Relaxed structures: BaPd2As2

In BaPd2As2, every As atom was replaced by P, Sb or Bi. Each began in the structure of BaPd2As2, and the atoms and the lattice relaxed within its symmetry.

BaPd2As2 (P4/mmm), relaxed in vdW-DF-C09 (SIESTA):
{"group": "P4/mmm", "cell": {"a": 4.356, "c": 5.606}, "sites": [["As", "2h", 0.5, 0.5, 0.2528], ["Ba", "1a", 0, 0, 0], ["Pd", "2e", 0, 0.5, 0.5]]}

BaPd2P2 (P4/mmm), relaxed in vdW-DF-C09 (SIESTA):
{"group": "P4/mmm", "cell": {"a": 4.246, "c": 5.514}, "sites": [["Ba", "1a", 0, 0, 0], ["P", "2h", 0.5, 0.5, 0.2734], ["Pd", "2e", 0, 0.5, 0.5]]}

BaPd2Sb2 (P4/mmm), relaxed in vdW-DF-C09 (SIESTA):
{"group": "P4/mmm", "cell": {"a": 4.523, "c": 6.112}, "sites": [["Ba", "1a", 0, 0, 0], ["Pd", "2e", 0, 0.5, 0.5], ["Sb", "2h", 0.5, 0.5, 0.2503]]}

BaPd2Bi2 (P4/mmm), unstable to distortion according to a learned potential, relaxed in PBEsol (VASP):
{"group": "P4/mmm", "cell": {"a": 4.575, "c": 6.364}, "sites": [["Ba", "1a", 0, 0, 0], ["Bi", "2h", 0.5, 0.5, 0.2534], ["Pd", "2e", 0, 0.5, 0.5]]}

BaPd2Bi2 (P4/mmm), unstable to distortion according to a learned potential, relaxed in vdW-DF-C09 (SIESTA):
{"group": "P4/mmm", "cell": {"a": 4.591, "c": 6.39}, "sites": [["Ba", "1a", 0, 0, 0], ["Bi", "2h", 0.5, 0.5, 0.249], ["Pd", "2e", 0, 0.5, 0.5]]}

BaPd2Sb2 (P4/mmm), held on the lattice of BaPd2As2, relaxed in PBEsol (VASP):
{"group": "P4/mmm", "cell": {"a": 4.328, "c": 5.65}, "sites": [["Ba", "1a", 0, 0, 0], ["Pd", "2e", 0, 0.5, 0.5], ["Sb", "2h", 0.5, 0.5, 0.2414]]}

BaPd2Sb2 (P4/mmm), held on the lattice of BaPd2As2, relaxed in r2SCAN (VASP):
{"group": "P4/mmm", "cell": {"a": 4.375, "c": 5.815}, "sites": [["Ba", "1a", 0, 0, 0], ["Pd", "2e", 0, 0.5, 0.5], ["Sb", "2h", 0.5, 0.5, 0.2446]]}

BaPd2Sb2 (P4/mmm), held on the lattice of BaPd2As2, relaxed in vdW-DF-C09 (SIESTA):
{"group": "P4/mmm", "cell": {"a": 4.356, "c": 5.606}, "sites": [["Ba", "1a", 0, 0, 0], ["Pd", "2e", 0, 0.5, 0.5], ["Sb", "2h", 0.5, 0.5, 0.2392]]}
